LuCr2Co2B (Cmm2)

The starting structure is that of LuFe2Co2B (Cmm2), with Fe replaced by Cr.

Method
VASP relaxed the atoms and the lattice in PBE, with PBE PAW potentials (B, Cr_pv, Co, Lu_3), a 520 eV cutoff, Gaussian smearing of 0.1 eV and 6×6×4 k-points along the computed cell's own vectors. The spins are collinear and spin–orbit coupling is left out, so no moment has an orbital part. An atom's moment is the part within a sphere round it, so the atoms' moments needn't add up to the cell's.

Computing times, on virtual CPUs of a shared Intel Xeon server
Method | k-points | Work | Runs | Total CPU time
PBE (VASP) | 6×6×4 | 1 cell of 12 atoms, relaxed | 7 | 19 h
A total includes any relaxation, mostly from another method's geometry, and further runs for band edges, spin states, other properties or references, whose cells and meshes can differ.

The PBE formation energy is against the pure elements, each relaxed by the same method, and has no fitted corrections. In a test on known compounds, such values lay typically 0.05 eV per atom from measured enthalpies, and over 0.18 in one case of ten. It doesn't show whether the crystal is stable against other compounds.

Structure
The crystal is orthorhombic, Cmm2 (No. 35), with a = 4.994 Å, b = 8.821 Å, c = 6.773 Å. These and the sites are of the conventional cell, and the computed one has 12 atoms.

Element | Site | Position | Spin moment in PBE (μB)
B | 4e | 0, 0.3367, 0.5060 | 0.00
Cr | 4c | 1/4, 1/4, 0.2726 | 0.06
Cr | 4e | 0, 0.3269, 0.0032 | −0.01
Co | 2b | 0, 1/2, 0.7206 | 0.01
Co | 4c | 1/4, 1/4, 0.7119 | 0.03
Co | 2b | 0, 1/2, 0.2878 | 0.08
Lu | 2a | 0, 0, 0.9951 | 0.00
Lu | 2a | 0, 0, 0.5093 | 0.00

Results
Net spin moment of the 12-atom cell: PBE gives 0.25 μB
Formation energy: PBE gives −0.169 eV/atom
Volume: PBE gives 12.43 Å³ per atom

In PBE the state given has no atom with a moment of 0.1 μB or more, and no gap or one of under 0.1 eV. Its spins started with sizes of 3 μB on Cr and 2.5 μB on Co. The crystal was first relaxed from a start with parallel spins, and two other patterns of signs were then tried at that geometry. Both ended with much the same moments as the first. An order that wasn't tried may lie lower. The relaxation kept the symmetry of the atoms and their starting spins. Any distortions of under 0.02 Å were then averaged out.